Relaxed structures: CdGePBi

In CdGePBi, a fraction x of the Ge atoms was replaced by Si. Every composition used one cell of 8 atoms with 2 of these sites, and the atoms and the lattice relaxed.

CdGePBi (I212121), relaxed in AM05 (VASP):
{"group": "I2_12_12_1", "cell": {"a": 5.859, "b": 6.255, "c": 12.113}, "sites": [["Bi", "4a", 0.238, 0, 0.75], ["Cd", "4c", 0, 0.25, 0.5892], ["Ge", "4c", 0, 0.25, 0.1158], ["P", "4b", 0.25, 0.4566, 0]]}

CdGePBi (I212121), relaxed in BEEF-vdW (VASP):
{"group": "I2_12_12_1", "cell": {"a": 5.978, "b": 6.411, "c": 12.348}, "sites": [["Bi", "4a", 0.242, 0, 0.75], ["Cd", "4c", 0, 0.25, 0.5895], ["Ge", "4c", 0, 0.25, 0.1146], ["P", "4b", 0.25, 0.4528, 0]]}

CdGePBi (I212121), relaxed in r2SCAN+D3(BJ) (our DFT code):
{"group": "I2_12_12_1", "cell": {"a": 5.85, "b": 6.255, "c": 11.981}, "sites": [["Bi", "4a", 0.2415, 0, 0.75], ["Cd", "4c", 0, 0.25, 0.5893], ["Ge", "4c", 0, 0.25, 0.1154], ["P", "4b", 0.25, 0.4536, 0]]}

CdGePBi (I212121), relaxed in HISS (our DFT code):
{"group": "I2_12_12_1", "cell": {"a": 5.927, "b": 6.211, "c": 11.856}, "sites": [["Bi", "4a", 0.25, 0, 0.25], ["Cd", "4c", 0, 0.25, 0.5937], ["Ge", "4c", 0, 0.25, 0.1143], ["P", "4b", 0.25, 0.4545, 0]]}

Cd2SiGeP2Bi2 (C2), relaxed in PBEsol (our DFT code):
{"group": "C2", "cell": {"a": 8.456, "b": 11.874, "c": 5.793, "beta": 132.64}, "sites": [["Bi", "4c", 0.2378, 0.0028, 0.9938], ["Cd", "2a", 0, 0.8337, 0], ["Cd", "2b", 0, 0.657, 0.5], ["Ge", "2a", 0, 0.368, 0], ["P", "4c", 0.2005, 0.2483, 0.454], ["Si", "2b", 0, 0.1391, 0.5]]}

Cd2SiGeP2Bi2 (C2), relaxed in AM05 (VASP):
{"group": "C2", "cell": {"a": 8.496, "b": 11.915, "c": 5.838, "beta": 132.77}, "sites": [["Bi", "4c", 0.2376, 0.0029, 0.9915], ["Cd", "2a", 0, 0.8353, 0], ["Cd", "2b", 0, 0.6551, 0.5], ["Ge", "2a", 0, 0.3673, 0], ["P", "4c", 0.2011, 0.248, 0.4552], ["Si", "2b", 0, 0.1403, 0.5]]}

Cd2SiGeP2Bi2 (C2), relaxed in BEEF-vdW (VASP):
{"group": "C2", "cell": {"a": 8.695, "b": 12.085, "c": 5.957, "beta": 132.63}, "sites": [["Bi", "4c", 0.2347, 0.0035, 0.9833], ["Cd", "2a", 0, 0.8345, 0], ["Cd", "2b", 0, 0.6531, 0.5], ["Ge", "2a", 0, 0.3671, 0], ["P", "4c", 0.1965, 0.2479, 0.4516], ["Si", "2b", 0, 0.1425, 0.5]]}

Cd2SiGeP2Bi2 (C2), relaxed in r2SCAN+D3(BJ) (our DFT code):
{"group": "C2", "cell": {"a": 8.513, "b": 11.777, "c": 5.841, "beta": 132.88}, "sites": [["Bi", "4c", 0.2392, 0.0027, 0.9896], ["Cd", "2a", 0, 0.8362, 0], ["Cd", "2b", 0, 0.6556, 0.5], ["Ge", "2a", 0, 0.3667, 0], ["P", "4c", 0.1989, 0.2481, 0.4527], ["Si", "2b", 0, 0.1399, 0.5]]}

Cd2SiGeP2Bi2 (C2), relaxed in HSE06 (our DFT code):
{"group": "C2", "cell": {"a": 8.572, "b": 11.8, "c": 5.907, "beta": 133.12}, "sites": [["Bi", "4c", 0.2397, 0.0028, 0.9852], ["Cd", "2a", 0, 0.8394, 0], ["Cd", "2b", 0, 0.653, 0.5], ["Ge", "2a", 0, 0.3657, 0], ["P", "4c", 0.1994, 0.248, 0.4536], ["Si", "2b", 0, 0.1402, 0.5]]}

Cd2SiGeP2Bi2 (C2), relaxed in HISS (our DFT code):
{"group": "C2", "cell": {"a": 8.538, "b": 11.678, "c": 5.907, "beta": 133.46}, "sites": [["Bi", "4c", 0.2406, 0.0026, 0.983], ["Cd", "2a", 0, 0.8418, 0], ["Cd", "2b", 0, 0.6515, 0.5], ["Ge", "2a", 0, 0.3652, 0], ["P", "4c", 0.1998, 0.248, 0.4536], ["Si", "2b", 0, 0.1403, 0.5]]}

Cd2SiGeP2Bi2 (C2), relaxed in LDA (CP2K):
{"group": "C2", "cell": {"a": 8.425, "b": 11.693, "c": 5.787, "beta": 132.97}, "sites": [["Bi", "4c", 0.2406, 0.0024, 0.9906], ["Cd", "2a", 0, 0.839, 0], ["Cd", "2b", 0, 0.6542, 0.5], ["Ge", "2a", 0, 0.3665, 0], ["P", "4c", 0.2016, 0.2482, 0.4552], ["Si", "2b", 0, 0.1391, 0.5]]}
